Relaxed structures: CeOs4P12

In CeOs4P12, one P atom in 24 was replaced by Si, Ge or As. All runs used one cell of 34 atoms, in which the atoms and the lattice relaxed.

CeOs4P12 (Im-3), relaxed in LDA (VASP):
{"group": "Im-3", "cell": {"a": 8.035}, "sites": [["Ce", "2a", 0, 0, 0], ["Os", "8c", 0.25, 0.25, 0.25], ["P", "24g", 0, 0.1435, 0.3549]]}

Si substituting for P in CeOs4P12 (Im-3), 1 in 24, relaxed in LDA (VASP):
34
Lattice="8.0411 0.0037 0 0 0 -8.0574 0.0037 8.0316 0" pbc="T T T"
P 0.006 2.853 -6.883
P 2.868 4.018 -6.891
P 5.172 4.02 -6.894
P 0.008 5.178 -6.904
Os 2.024 1.994 -6.079
Os 6.018 2.008 -6.055
Os 2.015 6.035 -6.05
Os 6.039 6.026 -6.043
P 1.153 0.018 -5.195
P 6.89 0.009 -5.197
P 4.017 1.164 -5.186
P 4.026 6.867 -5.182
Si 1.124 2.834 -4.029
P 6.842 2.871 -4.029
Ce 4 4.007 -4.029
P 1.169 5.193 -4.029
P 6.887 5.179 -4.029
P 1.153 0.018 -2.863
P 6.89 0.009 -2.861
P 4.017 1.164 -2.872
P 4.026 6.867 -2.876
Os 2.024 1.994 -1.978
Os 6.018 2.008 -2.002
Os 2.015 6.035 -2.008
Os 6.039 6.026 -2.014
P 0.006 2.853 -1.174
P 2.868 4.018 -1.166
P 5.172 4.02 -1.163
P 0.008 5.178 -1.154
Ce 0.006 0.028 0
P 2.886 1.13 0
P 5.194 1.141 0
P 2.874 6.875 0
P 5.195 6.876 0

Ge substituting for P in CeOs4P12 (Im-3), 1 in 24, relaxed in LDA (VASP):
34
Lattice="8.0422 0.0009 0 0 0 -8.08 0.0009 8.0377 0" pbc="T T T"
P 0.004 2.848 -6.912
P 2.869 4.016 -6.914
P 5.173 4.02 -6.915
P 0.008 5.178 -6.924
Os 2.033 1.979 -6.126
Os 6.018 2.006 -6.072
Os 2.015 6.037 -6.068
Os 6.039 6.026 -6.061
P 1.157 0.017 -5.216
P 6.893 0.006 -5.211
P 4.016 1.163 -5.2
P 4.026 6.869 -5.197
Ge 1.117 2.853 -4.04
P 6.79 2.881 -4.04
Ce 3.995 4.026 -4.04
P 6.88 5.192 -4.04
P 1.159 5.255 -4.04
P 1.157 0.017 -2.864
P 6.893 0.006 -2.869
P 4.016 1.163 -2.88
P 4.026 6.869 -2.883
Os 2.033 1.979 -1.954
Os 6.018 2.006 -2.008
Os 2.015 6.037 -2.012
Os 6.039 6.026 -2.019
P 0.004 2.848 -1.168
P 2.869 4.016 -1.166
P 5.173 4.02 -1.165
P 0.008 5.178 -1.156
Ce 0.008 0.02 0
P 2.897 1.121 0
P 5.204 1.134 0
P 2.877 6.871 0
P 5.199 6.874 0

As substituting for P in CeOs4P12 (Im-3), 1 in 24, relaxed in LDA (VASP):
34
Lattice="8.0442 -0.0024 0 0 0 -8.0736 -0.0024 8.0464 0" pbc="T T T"
P 8.042 2.844 -6.922
P 2.869 4.019 -6.906
P 5.176 4.02 -6.905
P 0.002 5.187 -6.916
Os 2.024 1.987 -6.1
Os 6.027 2.007 -6.057
Os 2.012 6.035 -6.058
Os 6.034 6.031 -6.055
P 1.157 0.001 -5.216
P 6.892 -0.001 -5.209
P 4.019 1.167 -5.196
P 4.024 6.878 -5.197
As 1.146 2.875 -4.037
P 6.793 2.876 -4.037
Ce 4.021 4.061 -4.037
P 6.867 5.192 -4.037
P 1.159 5.252 -4.037
P 1.157 0.001 -2.857
P 6.892 -0.001 -2.865
P 4.019 1.167 -2.878
P 4.024 6.878 -2.876
Os 2.024 1.987 -1.973
Os 6.027 2.007 -2.016
Os 2.012 6.035 -2.016
Os 6.034 6.031 -2.019
P 8.042 2.844 -1.151
P 2.869 4.019 -1.168
P 5.176 4.02 -1.168
P 0.002 5.187 -1.157
P 2.877 1.132 0
P 5.204 1.142 0
P 2.864 6.876 0
P 5.197 6.882 0
Ce 0.006 8.044 0
